Relaxed structures: NiAs

In NiAs, every Ni atom was replaced by Fe, Co, Pd or Pt. Each began in the structure of NiAs, and the atoms and the lattice relaxed within its symmetry.

CoAs (Cmc21), unstable to distortion according to a learned potential, relaxed in PBEsol (VASP):
{"group": "Cmc2_1", "cell": {"a": 10.533, "b": 6.063, "c": 4.967}, "sites": [["As", "4a", 0, 0.3312, 0.2813], ["As", "8b", 0.1671, 0.1659, 0.7332], ["Co", "4a", 0, 0.0292, 0.9997], ["Co", "8b", 0.1633, 0.4816, 0.0013]]}

CoAs (Cmc21), unstable to distortion according to a learned potential, relaxed in vdW-DF2 (SIESTA):
{"group": "Cmc2_1", "cell": {"a": 11.093, "b": 6.409, "c": 5.244}, "sites": [["As", "4a", 0, 0.3325, 0.7275], ["As", "8b", 0.1668, 0.1668, 0.2625], ["Co", "4a", 0, 0.024, 0.9995], ["Co", "8b", 0.1644, 0.4841, 0.9989]]}

PdAs (Cmc21), relaxed in PBEsol (VASP):
{"group": "Cmc2_1", "cell": {"a": 11.462, "b": 6.426, "c": 5.523}, "sites": [["As", "4a", 0, 0.3173, 0.3309], ["As", "8b", 0.1634, 0.1775, 0.6929], ["Pd", "4a", 0, 0.0586, 0.9971], ["Pd", "8b", 0.1488, 0.4463, 0.0181]]}

PdAs (Cmc21), relaxed in vdW-DF2 (SIESTA):
{"group": "Cmc2_1", "cell": {"a": 11.848, "b": 6.84, "c": 6.048}, "sites": [["As", "4a", 0, 0.3331, 0.7427], ["As", "8b", 0.1666, 0.1668, 0.2531], ["Pd", "4a", 0, 0.0064, 0.0003], ["Pd", "8b", 0.1666, 0.497, 0.0003]]}

PtAs (started in P63/mmc), relaxed in vdW-DF2 (SIESTA):
{"group": "Cmcm", "cell": {"a": 4.079, "b": 7.074, "c": 5.743}, "sites": [["As", "4c", 0, 0.3332, 0.25], ["Pt", "4a", 0, 0, 0]]}

PdAs (Cmc21), held on the lattice of NiAs, relaxed in PBEsol (VASP):
{"group": "Cmc2_1", "cell": {"a": 10.817, "b": 6.204, "c": 4.961}, "sites": [["As", "4a", 0, 0.3108, 0.353], ["As", "8b", 0.1657, 0.1688, 0.6869], ["Pd", "4a", 0, 0.0693, 0.9959], ["Pd", "8b", 0.1475, 0.4412, 0.0137]]}

PdAs (Cmc21), held on the lattice of NiAs, relaxed in vdW-DF2 (SIESTA):
{"group": "Cmc2_1", "cell": {"a": 11.332, "b": 6.549, "c": 5.33}, "sites": [["As", "4a", 0, 0.3125, 0.6582], ["As", "8b", 0.1641, 0.1748, 0.3082], ["Pd", "4a", 0, 0.0644, 0.0027], ["Pd", "8b", 0.1505, 0.4468, 0.9863]]}
